Relaxed structures from a DFT study of Mo on Al's site in AlN (P63mc)

They can include metastable forms, forms that only their symmetry keeps from distorting, and reference structures, such as a clean host or a free molecule. Many lattices were held, and may come from another functional.

A supercell with the defect (35 Al, 1 Mo and 36 N atoms, charge +1, net moment 2 μB), relaxed in r2SCAN:
72
Lattice="9.3154 0 0 4.6577 8.0673 0 0 0 9.952" pbc="T T T"
Al 3.153 1.802 0.029
Al 6.163 1.802 0.029
Al 4.658 4.482 0.008
Al 7.731 4.519 0.028
Al 10.899 4.518 0.028
Al 6.226 7.126 0.028
Al 12.405 7.126 0.028
Al 9.316 7.171 0.009
N 3.103 1.79 1.914
N 6.208 1.79 1.914
N 9.313 1.791 1.925
N 4.655 4.48 1.901
N 7.761 4.48 1.914
N 10.865 4.48 1.914
N 6.209 7.169 1.914
N 9.313 7.169 1.904
N 12.417 7.169 1.914
Al 1.565 0.889 2.517
Al 4.657 0.89 2.506
Al 7.75 0.889 2.517
Al 3.109 3.588 2.504
Al 6.206 3.588 2.504
Al 9.315 3.6 2.517
Al 4.657 6.27 2.504
Al 7.768 6.278 2.506
Al 10.862 6.278 2.506
N 1.55 0.901 4.415
N 4.66 0.896 4.395
N 7.77 0.901 4.415
N 3.111 3.589 4.394
N 6.21 3.589 4.394
N 9.318 3.582 4.415
N 4.66 6.273 4.394
N 7.768 6.278 4.395
N 10.868 6.278 4.395
Al 3.114 1.799 4.978
Al 6.202 1.799 4.978
Al 9.315 1.793 5.006
Al 4.658 4.482 4.989
Al 7.754 4.487 4.978
Al 10.877 4.486 4.978
Al 6.21 7.161 4.978
Al 9.316 7.171 4.987
Al 12.421 7.161 4.978
N 3.112 1.797 6.873
N 6.198 1.797 6.873
N 4.655 4.48 6.889
N 7.75 4.485 6.873
N 10.876 4.485 6.873
N 6.207 7.157 6.873
N 9.313 7.169 6.886
N 12.419 7.157 6.873
N 9.313 1.791 6.963
Al 1.592 0.873 7.42
Al 7.723 0.873 7.42
Al 9.315 3.631 7.42
Al 4.657 0.896 7.465
Al 3.107 3.586 7.467
Al 6.208 3.587 7.467
Al 4.657 6.272 7.467
Al 7.763 6.275 7.465
Al 10.867 6.275 7.465
N 1.657 0.84 9.336
N 7.663 0.839 9.336
N 9.318 3.706 9.336
N 4.66 0.895 9.365
N 3.102 3.585 9.374
N 6.218 3.585 9.374
N 4.66 6.282 9.374
N 7.769 6.279 9.365
N 10.867 6.279 9.365
Mo 9.315 1.793 9.817

A supercell with the defect (95 Al, 1 Mo and 96 N atoms, charge +1, net moment 2 μB), relaxed in r2SCAN:
192
Lattice="12.4205 0 0 6.2102 10.7565 0 0 0 14.928" pbc="T T T"
Al 3.167 1.803 0.025
Al 6.21 1.794 0.012
Al 9.253 1.802 0.025
Al 4.665 4.486 0.009
Al 7.756 4.486 0.009
Al 10.83 4.531 0.024
Al 14.012 4.53 0.025
Al 6.21 7.163 0.009
Al 9.315 7.171 0.011
Al 12.42 7.178 0.009
Al 15.526 7.17 0.011
Al 7.786 9.802 0.024
Al 17.055 9.801 0.025
Al 10.874 9.856 0.009
Al 13.966 9.856 0.009
N 3.108 1.793 1.91
N 6.21 1.793 1.908
N 9.311 1.793 1.909
N 12.42 1.792 1.908
N 4.656 4.481 1.906
N 7.763 4.481 1.906
N 10.865 4.484 1.909
N 13.975 4.484 1.909
N 6.21 7.172 1.906
N 9.315 7.17 1.908
N 12.42 7.17 1.907
N 15.525 7.17 1.908
N 7.764 9.856 1.909
N 10.867 9.86 1.907
N 13.973 9.86 1.907
N 17.076 9.856 1.909
Al 1.568 0.887 2.507
Al 4.663 0.893 2.507
Al 7.757 0.893 2.507
Al 10.852 0.887 2.507
Al 3.109 3.588 2.508
Al 6.21 3.586 2.5
Al 9.312 3.588 2.508
Al 12.421 3.604 2.507
Al 4.658 6.274 2.5
Al 7.763 6.274 2.5
Al 10.868 6.281 2.506
Al 13.973 6.281 2.507
Al 6.21 8.96 2.508
Al 9.321 8.96 2.506
Al 12.42 8.964 2.499
Al 15.52 8.96 2.507
N 1.551 0.898 4.397
N 4.657 0.897 4.4
N 7.764 0.897 4.4
N 10.87 0.898 4.397
N 3.104 3.585 4.401
N 6.211 3.586 4.395
N 9.317 3.585 4.401
N 12.421 3.584 4.397
N 4.658 6.275 4.396
N 7.763 6.275 4.395
N 10.869 6.274 4.4
N 13.973 6.274 4.4
N 6.211 8.966 4.401
N 9.315 8.965 4.4
N 12.421 8.964 4.395
N 15.527 8.965 4.4
Al 3.105 1.793 4.994
Al 6.21 1.794 4.989
Al 9.315 1.793 4.994
Al 12.42 1.793 4.997
Al 4.659 4.483 4.988
Al 7.761 4.483 4.988
Al 10.868 4.482 4.993
Al 13.973 4.482 4.993
Al 6.21 7.169 4.988
Al 9.314 7.17 4.989
Al 12.42 7.172 4.989
Al 15.527 7.17 4.989
Al 7.763 9.86 4.993
Al 10.869 9.859 4.989
Al 13.972 9.859 4.989
Al 17.078 9.86 4.993
N 3.102 1.791 6.891
N 6.21 1.793 6.884
N 9.318 1.791 6.891
N 12.42 1.792 6.895
N 4.658 4.482 6.884
N 7.762 4.482 6.884
N 10.87 4.48 6.891
N 13.97 4.48 6.891
N 6.21 7.17 6.884
N 9.314 7.17 6.884
N 12.42 7.171 6.884
N 15.526 7.17 6.884
N 7.762 9.863 6.891
N 10.868 9.859 6.884
N 13.972 9.859 6.884
N 17.078 9.863 6.891
Al 1.551 0.897 7.485
Al 4.66 0.895 7.471
Al 7.761 0.895 7.471
Al 10.869 0.897 7.485
Al 3.108 3.587 7.471
Al 6.21 3.586 7.472
Al 9.313 3.587 7.472
Al 12.42 3.584 7.485
Al 4.658 6.274 7.472
Al 7.762 6.274 7.472
Al 10.868 6.277 7.471
Al 13.973 6.277 7.471
Al 6.21 8.961 7.472
Al 9.318 8.963 7.471
Al 12.42 8.964 7.473
Al 15.523 8.963 7.471
N 1.549 0.899 9.396
N 4.66 0.895 9.369
N 7.761 0.895 9.369
N 10.872 0.899 9.396
N 3.109 3.588 9.369
N 6.211 3.587 9.371
N 9.313 3.588 9.369
N 12.421 3.581 9.396
N 4.659 6.275 9.371
N 7.763 6.275 9.371
N 10.869 6.277 9.369
N 13.973 6.277 9.369
N 6.211 8.96 9.369
N 9.318 8.963 9.369
N 12.421 8.964 9.371
N 15.524 8.963 9.369
Al 3.116 1.798 9.949
Al 9.304 1.798 9.949
Al 10.858 4.489 9.949
Al 13.983 4.489 9.949
Al 7.764 9.848 9.949
Al 17.077 9.848 9.949
Al 6.21 1.794 9.954
Al 12.42 1.793 9.979
Al 4.661 4.484 9.958
Al 7.76 4.484 9.958
Al 6.21 7.168 9.958
Al 9.315 7.171 9.954
Al 12.42 7.173 9.956
Al 15.526 7.17 9.954
Al 10.869 9.859 9.956
Al 13.972 9.859 9.956
N 3.119 1.799 11.849
N 9.301 1.798 11.849
N 10.855 4.49 11.849
N 13.985 4.49 11.849
N 7.764 9.845 11.849
N 17.076 9.844 11.849
N 6.21 1.795 11.853
N 12.42 1.792 11.947
N 4.659 4.483 11.859
N 7.761 4.483 11.859
N 6.21 7.169 11.859
N 9.313 7.169 11.854
N 12.42 7.17 11.857
N 15.527 7.169 11.853
N 10.867 9.86 11.857
N 13.973 9.86 11.857
Al 1.598 0.871 12.394
Al 4.668 0.895 12.44
Al 7.752 0.895 12.44
Al 10.822 0.87 12.393
Al 3.111 3.589 12.441
Al 6.21 3.586 12.444
Al 9.309 3.589 12.441
Al 12.421 3.637 12.395
Al 4.658 6.275 12.444
Al 7.763 6.275 12.444
Al 10.864 6.284 12.441
Al 13.977 6.284 12.44
Al 6.21 8.957 12.441
Al 9.322 8.956 12.441
Al 12.42 8.964 12.445
Al 15.519 8.955 12.44
N 1.662 0.834 14.312
N 10.758 0.833 14.312
N 4.674 0.892 14.341
N 7.746 0.892 14.341
N 3.103 3.584 14.347
N 6.211 3.585 14.346
N 9.319 3.584 14.347
N 12.421 3.711 14.312
N 4.657 6.276 14.346
N 7.765 6.276 14.346
N 10.864 6.291 14.341
N 13.977 6.291 14.341
N 6.211 8.968 14.347
N 9.328 8.952 14.341
N 12.421 8.964 14.344
N 15.513 8.952 14.341
Mo 12.419 1.791 14.774

A supercell with the defect (35 Al, 1 Mo and 36 N atoms, charge +1, net moment 2 μB), relaxed in HSE06 with r2SCAN's correction to the forces for the k-mesh:
72
Lattice="9.3133 0 0 4.6567 8.0656 0 0 0 9.9491" pbc="T T T"
Al 3.151 1.801 0.029
Al 6.162 1.801 0.029
Al 4.657 4.481 0.008
Al 7.73 4.517 0.029
Al 10.897 4.517 0.029
Al 6.225 7.124 0.029
Al 12.402 7.124 0.029
Al 9.314 7.17 0.009
N 3.102 1.789 1.914
N 6.206 1.789 1.914
N 9.311 1.79 1.91
N 4.654 4.479 1.901
N 7.759 4.479 1.914
N 10.863 4.479 1.914
N 6.207 7.167 1.914
N 9.311 7.167 1.903
N 12.415 7.167 1.914
Al 1.563 0.89 2.514
Al 4.656 0.889 2.505
Al 7.75 0.89 2.514
Al 3.108 3.587 2.503
Al 6.204 3.587 2.503
Al 9.313 3.597 2.514
Al 4.656 6.268 2.503
Al 7.767 6.276 2.505
Al 10.86 6.276 2.505
N 1.549 0.902 4.413
N 4.659 0.895 4.394
N 7.769 0.902 4.413
N 3.11 3.589 4.393
N 6.208 3.589 4.393
N 9.316 3.58 4.413
N 4.659 6.272 4.393
N 7.766 6.277 4.394
N 10.866 6.277 4.394
Al 3.113 1.798 4.976
Al 6.201 1.798 4.976
Al 9.314 1.793 5.006
Al 4.657 4.481 4.987
Al 7.752 4.485 4.976
Al 10.875 4.485 4.976
Al 6.208 7.16 4.976
Al 9.314 7.17 4.986
Al 12.419 7.16 4.976
N 3.111 1.796 6.871
N 6.197 1.796 6.871
N 4.654 4.479 6.888
N 7.749 4.484 6.871
N 10.873 4.484 6.871
N 6.206 7.156 6.871
N 9.311 7.167 6.884
N 12.416 7.156 6.871
N 9.311 1.79 6.966
Al 1.593 0.872 7.418
Al 7.72 0.872 7.418
Al 9.313 3.632 7.418
Al 4.656 0.896 7.463
Al 3.106 3.586 7.465
Al 6.207 3.586 7.465
Al 4.656 6.271 7.465
Al 7.761 6.273 7.463
Al 10.865 6.273 7.463
N 1.649 0.843 9.338
N 7.669 0.844 9.338
N 9.315 3.697 9.338
N 4.659 0.895 9.363
N 3.102 3.584 9.371
N 6.216 3.584 9.371
N 4.659 6.281 9.371
N 7.767 6.277 9.363
N 10.865 6.277 9.362
Mo 9.314 1.793 9.805

A supercell with the defect (35 Al, 1 Mo and 36 N atoms, charge +1, net moment 2 μB), relaxed in PBEsol with r2SCAN's correction to the forces for the k-mesh:
72
Lattice="9.3391 0 0 4.6695 8.0879 0 0 0 9.9644" pbc="T T T"
Al 3.16 1.809 0.033
Al 6.179 1.809 0.033
Al 4.67 4.494 0.007
Al 7.75 4.529 0.033
Al 10.929 4.528 0.033
Al 6.241 7.144 0.033
Al 12.438 7.143 0.033
Al 9.339 7.19 0.009
N 3.111 1.795 1.921
N 6.222 1.795 1.921
N 9.336 1.795 1.882
N 4.667 4.491 1.905
N 7.779 4.492 1.921
N 10.893 4.492 1.921
N 6.224 7.186 1.921
N 9.336 7.187 1.908
N 12.449 7.186 1.921
Al 1.562 0.895 2.508
Al 4.669 0.891 2.51
Al 7.776 0.895 2.508
Al 3.117 3.597 2.508
Al 6.221 3.597 2.508
Al 9.339 3.601 2.508
Al 4.669 6.285 2.508
Al 7.789 6.294 2.51
Al 10.889 6.294 2.51
N 1.551 0.906 4.418
N 4.672 0.897 4.404
N 7.793 0.906 4.417
N 3.12 3.599 4.403
N 6.225 3.599 4.403
N 9.342 3.587 4.417
N 4.672 6.289 4.403
N 7.788 6.295 4.404
N 10.895 6.295 4.404
Al 3.12 1.803 4.982
Al 6.219 1.803 4.982
Al 9.339 1.798 5.017
Al 4.67 4.494 4.997
Al 7.775 4.497 4.982
Al 10.904 4.497 4.982
Al 6.225 7.181 4.982
Al 9.339 7.19 4.995
Al 12.454 7.181 4.981
N 3.12 1.801 6.882
N 6.214 1.801 6.882
N 4.667 4.491 6.901
N 7.77 4.496 6.883
N 10.903 4.495 6.882
N 6.222 7.175 6.883
N 9.336 7.187 6.898
N 12.45 7.175 6.882
N 9.336 1.795 6.985
Al 1.598 0.874 7.431
Al 7.74 0.874 7.431
Al 9.339 3.643 7.431
Al 4.669 0.898 7.474
Al 3.114 3.595 7.477
Al 6.224 3.595 7.477
Al 4.669 6.289 7.477
Al 7.782 6.29 7.474
Al 10.895 6.29 7.474
N 1.657 0.845 9.356
N 7.687 0.844 9.356
N 4.672 0.898 9.378
N 3.111 3.594 9.387
N 6.234 3.594 9.387
N 9.342 3.71 9.356
N 4.672 6.299 9.387
N 7.788 6.295 9.378
N 10.895 6.294 9.378
Mo 9.339 1.797 9.782
